Crystal record: Ti3FeCu (Fmmm)

Ti3FeCu was derived from Zr3FeCu (C2/m) by replacing Zr by Ti.

r2SCAN: meta-GGA DFT (VASP), gave the structure
PBEsol: plane-wave DFT (VASP), relaxed for itself
PET-OMat-S: machine-learned potential, relaxed for itself
SOGGA: plane-wave DFT (VASP), at the r2SCAN geometry

Computing times, on virtual CPUs of a shared Intel Xeon server
Method | k-points | One run
r2SCAN (VASP) | 7×7×7 | not given
r2SCAN (GPAW) | 7×7×7 | 19 min on 8 CPUs
PBEsol (VASP) | 7×7×7 | not given
SOGGA (VASP) | 7×7×7 | not given
PET-OMat-S | n/a | under 1 s on 1 CPU
One run is the wall time to compute the 10-atom cell from scratch, at fixed geometry with those k-points, plus any analysis of its bands, orbitals and charges, which differs between methods.

The properties listed below are for a state with no moment on Fe. SOGGA is a GGA for solids, which keeps the gradient expansion to second order. The density of states is a broadened average over interpolated bands, and can be 20% or more from the value at the Fermi level itself.

The crystal is orthorhombic (Fmmm). Its primitive cell in fractional coordinates:
a, b, c = 4.889, 4.889, 7.983 Å; α, β, γ = 115.5°, 115.5°, 66.03°
Fe 0.75 0.25 0
Fe 0.25 0.75 0
Cu 0.711 0.289 0.5
Cu 0.289 0.711 0.5
Ti 0.0698 0.0698 0.2789
Ti 0.9302 0.9302 0.7211
Ti 0.2908 0.2908 0.7211
Ti 0.7092 0.7092 0.2789
Ti 0.303 0.303 0.106
Ti 0.697 0.697 0.894

Method | Formation energy (eV/atom) | Volume per atom (Å³) | Bulk modulus (GPa) | Density of states at E_F (states/eV per atom)
r2SCAN | −0.005 | 14.96 | n/a | 1.01
PBEsol | −0.121 | 14.59 | n/a | 1.09
PET-OMat-S | −0.099 | 15.27 | 110 | n/a
SOGGA | n/a | n/a | n/a | 1.11

It has no band gap in r2SCAN, and the states at the Fermi level are mainly Ti d.

At 0 K, PET-OMat-S finds no imaginary vibration in a supercell of 80 atoms.